Computed properties of PtHg8 (I4/mmm)

This crystal was derived from PtAu8 (I4/mmm) by replacing Au by Hg.

Method
r2SCAN: meta-GGA DFT (our DFT code), gave the structure
HSE06: hybrid DFT (our DFT code), relaxed for itself
PBEsol: plane-wave DFT (our DFT code), relaxed for itself

Computing times, on virtual CPUs of a shared AMD EPYC server
Method | k-points | One run
r2SCAN (our DFT code) | 9×9×9 | 2.5 min on 1 CPU
PBEsol (our DFT code) | 9×9×9 | 78 s on 1 CPU
r2SCAN+SOC (our DFT code) | 9×9×9 | 73 s on 4 CPUs
HSE06 (our DFT code) | 9×9×9 | 74 s on 16 CPUs
One run is the wall time to compute the 9-atom cell from scratch, at fixed geometry with those k-points, plus any analysis of its bands, orbitals and charges, which differs between methods.

A machine-learned potential finds that this structure, once disturbed, distorts and gains at least 170 meV per atom. HSE06 tends to make a metal's bands too wide and its moments too large, so a GGA is often nearer to measurement. The density of states is a broadened average over interpolated bands, and can be 20% or more from the value at the Fermi level itself.

Properties
Property | Method and value
Formation energy (eV/atom) | r2SCAN gives 0.144, HSE06 gives 0.101, PBEsol gives 0.095
Volume per atom (Å³) | r2SCAN gives 22.45, HSE06 gives 22.15, PBEsol gives 21.01
Density of states at E_F (states/eV per atom) | r2SCAN gives 0.42, HSE06 gives 0.35, PBEsol gives 0.41
Highest phonon at Γ (cm⁻¹) | PBEsol gives 92

It has no band gap in r2SCAN, and the states at the Fermi level are mainly Hg s and Hg p. It has none in HSE06 either. Local-orbital LDA in the program SIESTA disagrees on the volume per atom, giving 18.38 Å³. OptPBE-vdW in the program VASP has no result, as its cell changes shape by over a third as it relaxes.

Stability
At 0 K, r2SCAN finds a vibration that is very soft or unstable. In r2SCAN it is unstable against its elements.

Structure
data_PtHg8
_symmetry_space_group_name_H-M 'I4/mmm'
_symmetry_Int_Tables_number 139
_cell_length_a 9.721
_cell_length_b 9.721
_cell_length_c 4.276
_cell_angle_alpha 90
_cell_angle_beta 90
_cell_angle_gamma 90
loop_
_atom_site_label
_atom_site_fract_x
_atom_site_fract_y
_atom_site_fract_z
Pt1 0 0 0
Hg1 0.3428 0.3428 0
Hg2 0 0.3253 0